Relaxed structures: BaLaF5

In BaLaF5, a fraction x of the Ba atoms was replaced by Sr. Every composition used one cell of 14 atoms with 2 of these sites, and the atoms and the lattice relaxed.

BaLaF5 (P4/mmm), relaxed in HSE06 (VASP):
{"group": "P4/mmm", "cell": {"a": 4.072, "c": 6.614}, "sites": [["Ba", "1a", 0, 0, 0], ["F", "1c", 0.5, 0.5, 0], ["F", "4i", 0, 0.5, 0.3022], ["La", "1d", 0.5, 0.5, 0.5]]}

BaLaF5 (P4/mmm), relaxed in PBEsol (VASP):
{"group": "P4/mmm", "cell": {"a": 4.037, "c": 6.501}, "sites": [["Ba", "1a", 0, 0, 0], ["F", "1c", 0.5, 0.5, 0], ["F", "4i", 0, 0.5, 0.2996], ["La", "1d", 0.5, 0.5, 0.5]]}

BaLaF5 (P4/mmm), relaxed in r2SCAN (VASP):
{"group": "P4/mmm", "cell": {"a": 4.072, "c": 6.533}, "sites": [["Ba", "1a", 0, 0, 0], ["F", "1c", 0.5, 0.5, 0], ["F", "4i", 0, 0.5, 0.2999], ["La", "1d", 0.5, 0.5, 0.5]]}

BaSrLa2F10 (I4/mmm), unstable to distortion according to a learned potential, relaxed in PBEsol (VASP):
{"group": "I4/mmm", "cell": {"a": 5.708, "c": 12.564}, "sites": [["Ba", "2b", 0, 0, 0.5], ["F", "4c", 0, 0.5, 0], ["F", "16m", 0.2436, 0.2436, 0.1468], ["La", "4d", 0, 0.5, 0.25], ["Sr", "2a", 0, 0, 0]]}

BaSrLa2F10 (I4/mmm), unstable to distortion according to a learned potential, relaxed in r2SCAN (VASP):
{"group": "I4/mmm", "cell": {"a": 5.757, "c": 12.591}, "sites": [["Ba", "2b", 0, 0, 0.5], ["F", "4c", 0, 0.5, 0], ["F", "16m", 0.243, 0.243, 0.1467], ["La", "4d", 0, 0.5, 0.25], ["Sr", "2a", 0, 0, 0]]}

SrLaF5 (P4/mmm), relaxed in HSE06 (VASP):
{"group": "P4/mmm", "cell": {"a": 4.051, "c": 6.209}, "sites": [["F", "1c", 0.5, 0.5, 0], ["F", "4i", 0, 0.5, 0.2899], ["La", "1d", 0.5, 0.5, 0.5], ["Sr", "1a", 0, 0, 0]]}

SrLaF5 (P4/mmm), relaxed in r2SCAN (VASP):
{"group": "P4/mmm", "cell": {"a": 4.057, "c": 6.101}, "sites": [["F", "1c", 0.5, 0.5, 0], ["F", "4i", 0, 0.5, 0.2866], ["La", "1d", 0.5, 0.5, 0.5], ["Sr", "1a", 0, 0, 0]]}
